Relaxed structures: Ca2BiSbO6

In Ca2BiSbO6, one Bi atom in 4 was replaced by Sn, Hf or Pb. All runs used one cell of 40 atoms, in which the atoms and the lattice relaxed.

Sn substituting for Bi in Ca2BiSbO6 (R3), 1 in 4, spin-polarized, relaxed in r2SCAN:
{"group": "R3", "cell": {"a": 11.442, "c": 14.85}, "sites": [["Bi", "9b", 0.0002, 0.5001, 0.7815], ["Ca", "3a", 0, 0, 0.5112], ["Ca", "3a", 0, 0, 0.9966], ["Ca", "9b", 0.0039, 0.5021, 0.5093], ["Ca", "9b", 0.1675, 0.3353, 0.3363], ["O", "9b", 0.0054, 0.309, 0.5615], ["O", "9b", 0.006, 0.8094, 0.5586], ["O", "9b", 0.0191, 0.8601, 0.2289], ["O", "9b", 0.0362, 0.6901, 0.7129], ["O", "9b", 0.0368, 0.1816, 0.7143], ["O", "9b", 0.1415, 0.0098, 0.383], ["O", "9b", 0.1543, 0.4607, 0.7139], ["O", "9b", 0.1735, 0.1404, 0.8898], ["Sb", "3a", 0, 0, 0.2943], ["Sb", "9b", 0.001, 0.5013, 0.2921], ["Sn", "3a", 0, 0, 0.7781]]}

Sn substituting for Bi in Ca2BiSbO6 (R3), 1 in 4, spin-polarized, relaxed in PBEsol:
{"group": "R3", "cell": {"a": 11.425, "c": 14.802}, "sites": [["Bi", "9b", 0.0001, 0.4998, 0.7819], ["Ca", "3a", 0, 0, 0.5104], ["Ca", "3a", 0, 0, 0.9979], ["Ca", "9b", 0.0037, 0.5022, 0.5086], ["Ca", "9b", 0.1677, 0.8321, 0.3364], ["O", "9b", 0.0037, 0.3094, 0.5612], ["O", "9b", 0.0051, 0.8094, 0.558], ["O", "9b", 0.0194, 0.8589, 0.2281], ["O", "9b", 0.0353, 0.69, 0.7131], ["O", "9b", 0.0359, 0.1825, 0.7154], ["O", "9b", 0.1408, 0.0077, 0.3834], ["O", "9b", 0.1563, 0.4623, 0.7148], ["O", "9b", 0.1709, 0.1389, 0.8889], ["Sb", "3a", 0, 0, 0.2938], ["Sb", "9b", 0.0006, 0.5008, 0.2917], ["Sn", "3a", 0, 0, 0.78]]}

Hf substituting for Bi in Ca2BiSbO6 (R3), 1 in 4, relaxed in r2SCAN:
{"group": "R3", "cell": {"a": 11.445, "c": 14.766}, "sites": [["Bi", "9b", 0.1673, 0.3364, 0.1154], ["Ca", "3a", 0, 0, 0.0061], ["Ca", "3a", 0, 0, 0.5135], ["Ca", "9b", 0.0019, 0.5023, 0.5086], ["Ca", "9b", 0.1693, 0.83, 0.3377], ["Hf", "3a", 0, 0, 0.7864], ["O", "9b", 0.0035, 0.3087, 0.5615], ["O", "9b", 0.0067, 0.8065, 0.5554], ["O", "9b", 0.018, 0.8597, 0.2293], ["O", "9b", 0.0371, 0.6866, 0.7097], ["O", "9b", 0.0373, 0.1707, 0.7178], ["O", "9b", 0.1389, 0.0045, 0.3846], ["O", "9b", 0.1537, 0.4595, 0.7144], ["O", "9b", 0.1615, 0.1292, 0.8837], ["Sb", "3a", 0, 0, 0.2953], ["Sb", "9b", 0.167, 0.8311, 0.6233]]}

Hf substituting for Bi in Ca2BiSbO6 (R3), 1 in 4, relaxed in PBEsol:
{"group": "R3", "cell": {"a": 11.421, "c": 14.742}, "sites": [["Bi", "9b", 0.1671, 0.3358, 0.1158], ["Ca", "3a", 0, 0, 0.0051], ["Ca", "3a", 0, 0, 0.5121], ["Ca", "9b", 0.0022, 0.5024, 0.508], ["Ca", "9b", 0.1696, 0.8302, 0.3376], ["Hf", "3a", 0, 0, 0.7865], ["O", "9b", 0.0022, 0.3089, 0.5611], ["O", "9b", 0.0048, 0.8067, 0.5554], ["O", "9b", 0.0184, 0.8584, 0.2287], ["O", "9b", 0.0357, 0.6872, 0.7109], ["O", "9b", 0.0362, 0.1707, 0.7182], ["O", "9b", 0.1387, 0.0032, 0.3849], ["O", "9b", 0.1553, 0.4609, 0.7152], ["O", "9b", 0.1603, 0.1297, 0.8836], ["Sb", "3a", 0, 0, 0.2948], ["Sb", "9b", 0.1668, 0.8312, 0.6232]]}

Pb substituting for Bi in Ca2BiSbO6 (R3), 1 in 4, spin-polarized, relaxed in r2SCAN:
{"group": "R3", "cell": {"a": 11.47, "c": 14.943}, "sites": [["Bi", "9b", 0.0004, 0.4995, 0.7802], ["Ca", "3a", 0, 0, 0.509], ["Ca", "3a", 0, 0, 0.9977], ["Ca", "9b", 0.0001, 0.5016, 0.0004], ["Ca", "9b", 0.0016, 0.501, 0.5091], ["O", "9b", 0.006, 0.3114, 0.5612], ["O", "9b", 0.009, 0.8133, 0.5614], ["O", "9b", 0.0205, 0.8617, 0.2275], ["O", "9b", 0.0357, 0.1953, 0.7159], ["O", "9b", 0.038, 0.6904, 0.7132], ["O", "9b", 0.1419, 0.011, 0.3811], ["O", "9b", 0.1549, 0.4654, 0.7137], ["O", "9b", 0.1738, 0.1432, 0.8928], ["Pb", "3a", 0, 0, 0.7783], ["Sb", "3a", 0, 0, 0.2929], ["Sb", "9b", 0.1657, 0.3338, 0.6262]]}

Pb substituting for Bi in Ca2BiSbO6 (R3), 1 in 4, spin-polarized, relaxed in PBEsol:
{"group": "R3", "cell": {"a": 11.452, "c": 14.898}, "sites": [["Bi", "9b", 0.0006, 0.4997, 0.7809], ["Ca", "3a", 0, 0, 0.5083], ["Ca", "3a", 0, 0, 0.9979], ["Ca", "9b", 0.0003, 0.5014, 0.0006], ["Ca", "9b", 0.0014, 0.5009, 0.5085], ["O", "9b", 0.0047, 0.3112, 0.5606], ["O", "9b", 0.007, 0.8127, 0.5606], ["O", "9b", 0.0209, 0.8605, 0.2269], ["O", "9b", 0.0345, 0.195, 0.7162], ["O", "9b", 0.0364, 0.691, 0.714], ["O", "9b", 0.1416, 0.0098, 0.3816], ["O", "9b", 0.1568, 0.4661, 0.7144], ["O", "9b", 0.1724, 0.1435, 0.8926], ["Pb", "3a", 0, 0, 0.7788], ["Sb", "3a", 0, 0, 0.2926], ["Sb", "9b", 0.1659, 0.3335, 0.6259]]}
